Relaxed structures: In2MnZnF6

Biaxial strain was applied to In2MnZnF6 in the (110) plane. Positive strain is tensile. The atoms and the rest of the lattice relaxed, so that the only stress is the imposed one.

In2MnZnF6 (Fm-3m), spin-polarized, relaxed in LDA+U (SIESTA):
{"group": "Fm-3m", "cell": {"a": 8.193}, "sites": [["F", "24e", 0, 0, 0.2458], ["In", "8c", 0.25, 0.25, 0.25], ["Mn", "4b", 0, 0, 0.5], ["Zn", "4a", 0, 0, 0]]}

In2MnZnF6 (Fm-3m), -2% biaxial strain in the (110) plane, spin-polarized, relaxed in HSE06 (our DFT code):
{"group": "Immm", "cell": {"a": 5.834, "b": 6.083, "c": 8.251}, "sites": [["F", "4i", 0, 0, 0.2455], ["F", "8n", 0.2498, 0.2416, 0], ["In", "4j", 0, 0.5, 0.254], ["Mn", "2c", 0, 0, 0.5], ["Zn", "2a", 0, 0, 0]]}

In2MnZnF6 (Fm-3m), -2% biaxial strain in the (110) plane, spin-polarized, relaxed in PBEsol (our DFT code):
{"group": "Immm", "cell": {"a": 5.763, "b": 6.022, "c": 8.15}, "sites": [["F", "4i", 0, 0, 0.2466], ["F", "8n", 0.2493, 0.2578, 0.5], ["In", "4j", 0, 0.5, 0.2537], ["Mn", "2c", 0, 0, 0.5], ["Zn", "2a", 0, 0, 0]]}

In2MnZnF6 (Fm-3m), -2% biaxial strain in the (110) plane, spin-polarized, relaxed in r2SCAN (our DFT code):
{"group": "Immm", "cell": {"a": 5.784, "b": 6.046, "c": 8.179}, "sites": [["F", "4i", 0, 0, 0.2457], ["F", "8n", 0.2464, 0.2626, 0.5], ["In", "4j", 0, 0.5, 0.2574], ["Mn", "2c", 0, 0, 0.5], ["Zn", "2a", 0, 0, 0]]}

In2MnZnF6 (Fm-3m), -2% biaxial strain in the (110) plane, spin-polarized, relaxed in r2SCAN+rVV10 (our DFT code):
{"group": "Immm", "cell": {"a": 5.754, "b": 6.017, "c": 8.138}, "sites": [["F", "4i", 0, 0, 0.2457], ["F", "8n", 0.2458, 0.2629, 0.5], ["In", "4j", 0, 0.5, 0.2569], ["Mn", "2c", 0, 0, 0.5], ["Zn", "2a", 0, 0, 0]]}

In2MnZnF6 (Fm-3m), -1% biaxial strain in the (110) plane, spin-polarized, relaxed in HSE06 (our DFT code):
{"group": "Immm", "cell": {"a": 5.894, "b": 6.017, "c": 8.335}, "sites": [["F", "4i", 0, 0, 0.2455], ["F", "8n", 0.2477, 0.2435, 0], ["In", "4j", 0, 0.5, 0.2523], ["Mn", "2c", 0, 0, 0.5], ["Zn", "2a", 0, 0, 0]]}

In2MnZnF6 (Fm-3m), -1% biaxial strain in the (110) plane, spin-polarized, relaxed in PBEsol (our DFT code):
{"group": "Immm", "cell": {"a": 5.822, "b": 5.951, "c": 8.233}, "sites": [["F", "4i", 0, 0, 0.2465], ["F", "8n", 0.2486, 0.2444, 0], ["In", "4j", 0, 0.5, 0.252], ["Mn", "2c", 0, 0, 0.5], ["Zn", "2a", 0, 0, 0]]}

In2MnZnF6 (Fm-3m), -1% biaxial strain in the (110) plane, spin-polarized, relaxed in r2SCAN (our DFT code):
{"group": "Immm", "cell": {"a": 5.843, "b": 5.974, "c": 8.263}, "sites": [["F", "4i", 0, 0, 0.2455], ["F", "8n", 0.2498, 0.2591, 0.5], ["In", "4j", 0, 0.5, 0.2547], ["Mn", "2c", 0, 0, 0.5], ["Zn", "2a", 0, 0, 0]]}

In2MnZnF6 (Fm-3m), -1% biaxial strain in the (110) plane, spin-polarized, relaxed in r2SCAN+rVV10 (our DFT code):
{"group": "Immm", "cell": {"a": 5.813, "b": 5.945, "c": 8.221}, "sites": [["F", "4i", 0, 0, 0.2456], ["F", "8n", 0.2495, 0.2593, 0.5], ["In", "4j", 0, 0.5, 0.2544], ["Mn", "2c", 0, 0, 0.5], ["Zn", "2a", 0, 0, 0]]}

In2MnZnF6 (Fm-3m), +1% biaxial strain in the (110) plane, spin-polarized, relaxed in HSE06 (our DFT code):
{"group": "Immm", "cell": {"a": 5.892, "b": 6.013, "c": 8.504}, "sites": [["F", "4i", 0, 0, 0.2458], ["F", "8n", 0.2474, 0.2434, 0], ["In", "4j", 0, 0.5, 0.2526], ["Mn", "2c", 0, 0, 0.5], ["Zn", "2a", 0, 0, 0]]}

In2MnZnF6 (Fm-3m), +1% biaxial strain in the (110) plane, spin-polarized, relaxed in PBEsol (our DFT code):
{"group": "Immm", "cell": {"a": 5.813, "b": 5.939, "c": 8.399}, "sites": [["F", "4i", 0, 0, 0.2465], ["F", "8n", 0.2484, 0.2444, 0], ["In", "4j", 0, 0.5, 0.2524], ["Mn", "2c", 0, 0, 0.5], ["Zn", "2a", 0, 0, 0]]}

In2MnZnF6 (Fm-3m), +1% biaxial strain in the (110) plane, spin-polarized, relaxed in r2SCAN (our DFT code):
{"group": "Immm", "cell": {"a": 5.834, "b": 5.961, "c": 8.43}, "sites": [["F", "4i", 0, 0, 0.2457], ["F", "8n", 0.2492, 0.2416, 0], ["In", "4j", 0, 0.5, 0.2545], ["Mn", "2c", 0, 0, 0.5], ["Zn", "2a", 0, 0, 0]]}

In2MnZnF6 (Fm-3m), +1% biaxial strain in the (110) plane, spin-polarized, relaxed in r2SCAN+rVV10 (our DFT code):
{"group": "Immm", "cell": {"a": 5.804, "b": 5.931, "c": 8.387}, "sites": [["F", "4i", 0, 0, 0.2457], ["F", "8n", 0.2496, 0.2414, 0], ["In", "4j", 0, 0.5, 0.2544], ["Mn", "2c", 0, 0, 0.5], ["Zn", "2a", 0, 0, 0]]}

In2MnZnF6 (Fm-3m), +2% biaxial strain in the (110) plane, spin-polarized, relaxed in HSE06 (our DFT code):
{"group": "Immm", "cell": {"a": 5.833, "b": 6.072, "c": 8.588}, "sites": [["F", "4i", 0, 0, 0.2461], ["F", "8n", 0.2489, 0.2415, 0], ["In", "4j", 0, 0.5, 0.255], ["Mn", "2c", 0, 0, 0.5], ["Zn", "2a", 0, 0, 0]]}

In2MnZnF6 (Fm-3m), +2% biaxial strain in the (110) plane, spin-polarized, relaxed in PBEsol (our DFT code):
{"group": "Immm", "cell": {"a": 5.75, "b": 5.998, "c": 8.483}, "sites": [["F", "4i", 0, 0, 0.2467], ["F", "8n", 0.2499, 0.2575, 0.5], ["In", "4j", 0, 0.5, 0.2548], ["Mn", "2c", 0, 0, 0.5], ["Zn", "2a", 0, 0, 0]]}

In2MnZnF6 (Fm-3m), +2% biaxial strain in the (110) plane, spin-polarized, relaxed in r2SCAN (our DFT code):
{"group": "Immm", "cell": {"a": 5.774, "b": 6.02, "c": 8.513}, "sites": [["F", "4i", 0, 0, 0.246], ["F", "8n", 0.2478, 0.2616, 0.5], ["In", "4j", 0, 0.5, 0.2588], ["Mn", "2c", 0, 0, 0.5], ["Zn", "2a", 0, 0, 0]]}

In2MnZnF6 (Fm-3m), +2% biaxial strain in the (110) plane, spin-polarized, relaxed in r2SCAN+rVV10 (our DFT code):
{"group": "Immm", "cell": {"a": 5.743, "b": 5.989, "c": 8.47}, "sites": [["F", "4i", 0, 0, 0.2459], ["F", "8n", 0.2479, 0.2614, 0.5], ["In", "4j", 0, 0.5, 0.2578], ["Mn", "2c", 0, 0, 0.5], ["Zn", "2a", 0, 0, 0]]}

In2MnZnF6 (Fm-3m), +2% biaxial strain in the (110) plane, spin-polarized, relaxed in LDA+U (SIESTA):
{"group": "Immm", "cell": {"a": 5.666, "b": 5.909, "c": 8.357}, "sites": [["F", "4i", 0, 0, 0.2464], ["F", "8n", 0.2481, 0.2606, 0.5], ["In", "4j", 0, 0.5, 0.2577], ["Mn", "2c", 0, 0, 0.5], ["Zn", "2a", 0, 0, 0]]}

In2MnZnF6 (Fm-3m), +2% biaxial strain in the (110) plane, other dimensions held, spin-polarized, relaxed in HSE06 (our DFT code):
{"group": "Immm", "cell": {"a": 5.953, "b": 6.072, "c": 8.588}, "sites": [["F", "4i", 0, 0, 0.2457], ["F", "8n", 0.2478, 0.2427, 0], ["In", "4j", 0, 0.5, 0.2539], ["Mn", "2c", 0, 0, 0.5], ["Zn", "2a", 0, 0, 0]]}

In2MnZnF6 (Fm-3m), +2% biaxial strain in the (110) plane, other dimensions held, spin-polarized, relaxed in PBEsol (our DFT code):
{"group": "Immm", "cell": {"a": 5.88, "b": 5.998, "c": 8.483}, "sites": [["F", "4i", 0, 0, 0.2465], ["F", "8n", 0.249, 0.2436, 0], ["In", "4j", 0, 0.5, 0.2539], ["Mn", "2c", 0, 0, 0.5], ["Zn", "2a", 0, 0, 0]]}

In2MnZnF6 (Fm-3m), +2% biaxial strain in the (110) plane, other dimensions held, spin-polarized, relaxed in r2SCAN (our DFT code):
{"group": "Immm", "cell": {"a": 5.902, "b": 6.02, "c": 8.513}, "sites": [["F", "4i", 0, 0, 0.2457], ["F", "8n", 0.2482, 0.2613, 0.5], ["In", "4j", 0, 0.5, 0.2595], ["Mn", "2c", 0, 0, 0.5], ["Zn", "2a", 0, 0, 0]]}

In2MnZnF6 (Fm-3m), +2% biaxial strain in the (110) plane, other dimensions held, spin-polarized, relaxed in r2SCAN+rVV10 (our DFT code):
{"group": "Immm", "cell": {"a": 5.872, "b": 5.989, "c": 8.47}, "sites": [["F", "4i", 0, 0, 0.2457], ["F", "8n", 0.2485, 0.2607, 0.5], ["In", "4j", 0, 0.5, 0.2581], ["Mn", "2c", 0, 0, 0.5], ["Zn", "2a", 0, 0, 0]]}
